Cs4PtPdF12 (R-3m)

The starting structure is that of Cs2PdF6 (Fm-3m), with half of the Pd replaced by Pt in one ordered arrangement.

Method
PBE: plane-wave DFT (VASP), gave the structure
PBE0@PBE: hybrid DFT (GPAW), at the PBE geometry
PET-MAD-S 1.6: machine-learned potential, relaxed for itself
SCAN: meta-GGA DFT (VASP), at the PBE geometry

Computing times, on virtual CPUs of a shared server
Method | k-points | One run
PBE (VASP) | 4×4×4 | not given
SCAN (VASP) | 4×4×4 | not given
PBE0@PBE (GPAW) | 2×2×2 | 6 min on 4 CPUs
PET-MAD-S 1.6 | n/a | under 1 s on 1 CPU
One run is the wall time to compute the 18-atom cell from scratch, at fixed geometry with those k-points, plus any analysis of its bands, orbitals and charges, which differs between methods.

Spin-orbit coupling is left out of the properties listed below, though the crystal holds Pt.

Properties
Property | Method and value
Band gap (eV) | PBE gives 1.65, PBE0@PBE gives 4.56, SCAN gives 2.18
Formation energy (eV/atom) | PBE gives −2.175, PET-MAD-S 1.6 gives −2.402
Volume per atom (Å³) | PBE gives 21.84, PET-MAD-S 1.6 gives 20.30
Bulk modulus (GPa) | PET-MAD-S 1.6 gives 18
Harmonic-mean electron mass (m_e) | PBE gives 6.748, SCAN gives 7.089

In PBE the gap is direct; the valence edge is mainly Pt d and F p; the conduction edge is mainly Pd d and F p.

Stability
At 0 K, PET-MAD-S 1.6 finds no imaginary vibration in a supercell of 72 atoms.

Structure
{"space_group": "R-3m (No. 166, hexagonal axes)", "abc_angstrom": [6.526, 6.526, 31.968], "angles": [90, 90, 120], "sites": [["F", "18h", 0.281, 0.1405, 0.0351], ["F", "18h", 0.0482, 0.5241, 0.131], ["Pd", "3a", 0, 0, 0], ["Cs", "6c", 0, 0, 0.3747], ["Cs", "6c", 0, 0, 0.1247], ["Pt", "3b", 0, 0, 0.5]]}

Pd has 6 F at 1.94 Å; Pt has 6 F at 1.97 Å.